Cubic Li2TlAl from first principles

This crystal was derived from Li2AgSn (Fm-3m) by replacing Sn by Al, then replacing Ag by Tl.

PBE: plane-wave DFT (GPAW), gave the structure
PET-MAD-S 1.6: machine-learned potential, relaxed for itself
r2SCAN+rVV10: meta-GGA DFT (VASP), relaxed for itself
PBEsol: plane-wave DFT (VASP), relaxed for itself

Computing times, on virtual CPUs of a shared server
Method | k-points | One run
PBE (GPAW) | 10×10×10 | 35 s on 2 CPUs
PBEsol (VASP) | 10×10×10 | not given
r2SCAN+rVV10 (VASP) | 10×10×10 | not given
PET-MAD-S 1.6 | n/a | 1.2 s on 1 CPU
One run is the wall time to compute the 4-atom cell from scratch, at fixed geometry with those k-points, plus any analysis of its bands, orbitals and charges, which differs between methods.

The density of states is a broadened average over interpolated bands, and can be 20% or more from the value at the Fermi level itself. The Fermi velocity is from interpolated bands, which at times puts it 10 to 20% too low.

data_Li2TlAl
_symmetry_space_group_name_H-M 'Fm-3m'
_symmetry_Int_Tables_number 225
_cell_length_a 6.636
_cell_length_b 6.636
_cell_length_c 6.636
_cell_angle_alpha 90
_cell_angle_beta 90
_cell_angle_gamma 90
loop_
_atom_site_label
_atom_site_fract_x
_atom_site_fract_y
_atom_site_fract_z
Li1 0.25 0.25 0.25
Tl1 0 0 0
Al1 0 0 0.5

At 0 K, PBE finds no imaginary vibration at the zone centre.

Property | Method and value
Formation energy (eV/atom) | PBE gives −0.133, PET-MAD-S 1.6 gives −0.144, r2SCAN+rVV10 gives −0.126, PBEsol gives −0.151
Volume per atom (Å³) | PBE gives 18.26, PET-MAD-S 1.6 gives 17.68, r2SCAN+rVV10 gives 17.64, PBEsol gives 17.41
Bulk modulus (GPa) | PBE gives 34, PET-MAD-S 1.6 gives 36
Density of states at E_F (states/eV per atom) | PBE gives 0.31, r2SCAN+rVV10 gives 0.28, PBEsol gives 0.30
Shear modulus (GPa) | PBE gives 18, PET-MAD-S 1.6 gives 23
Highest phonon at Γ (cm⁻¹) | PBE gives 311, PET-MAD-S 1.6 gives 337, PBEsol gives 328
Mean Fermi velocity (10⁵ m/s) | PBE gives 12.2, r2SCAN+rVV10 gives 12.7, PBEsol gives 12.1

It has no band gap in PBE. Local-orbital vdW-DF2 in the program SIESTA disagrees on the volume per atom, giving 20.65 Å³.